Crystal record: PdAu2Ag5 (Pbam)

The starting structure is a calculated one from the Alexandria database (agm003466432).

Method
Structure relaxed by r2SCAN in our DFT code. Relaxed separately: PBEsol (our DFT code), the machine-learned potential PET-OMat-S and the hybrid HSE06 (our DFT code).

Computing times, on virtual CPUs of a shared AMD EPYC server
Method | k-points | One run
r2SCAN (our DFT code) | 6×3×8 | 61 s on 2 CPUs
r2SCAN (VASP) | 6×3×8 | not given
PBEsol (our DFT code) | 6×3×8 | 1.7 min on 1 CPU
LAK (VASP) | 6×3×8 | not given
HSE06 (our DFT code) | 6×3×8 | 54 s on 16 CPUs
PET-OMat-S | n/a | under 1 s on 1 CPU
One run is the wall time to compute the 16-atom cell from scratch, at fixed geometry with those k-points, plus any analysis of its bands, orbitals and charges, which differs between methods.

HSE06 tends to make a metal's bands too wide and its moments too large, so a GGA is often nearer to measurement. The density of states is a broadened average over interpolated bands, and can be 20% or more from the value at the Fermi level itself.

Properties
Property | Method and value
Formation energy (eV/atom) | r2SCAN gives −0.090, PBEsol gives −0.067, PET-OMat-S gives −0.085, HSE06 gives −0.092
Bulk modulus (GPa) | PBEsol gives 142, PET-OMat-S gives 104, HSE06 gives 109
Density of states within 0.4 eV of E_F (states/eV per atom) | r2SCAN gives 0.28, PBEsol gives 0.30, HSE06 gives 0.24

Stability
At 0 K, PBEsol finds no imaginary vibration at the zone centre.

Structure
data_PdAu2Ag5
_symmetry_space_group_name_H-M 'Pbam'
_symmetry_Int_Tables_number 55
_cell_length_a 5.731
_cell_length_b 11.452
_cell_length_c 4.137
_cell_angle_alpha 90
_cell_angle_beta 90
_cell_angle_gamma 90
loop_
_atom_site_label
_atom_site_fract_x
_atom_site_fract_y
_atom_site_fract_z
Pd1 0 0 0
Ag1 0 0.5 0
Ag2 0.0035 0.249 0
Ag3 0.2511 0.1244 0.5
Au1 0.2553 0.3766 0.5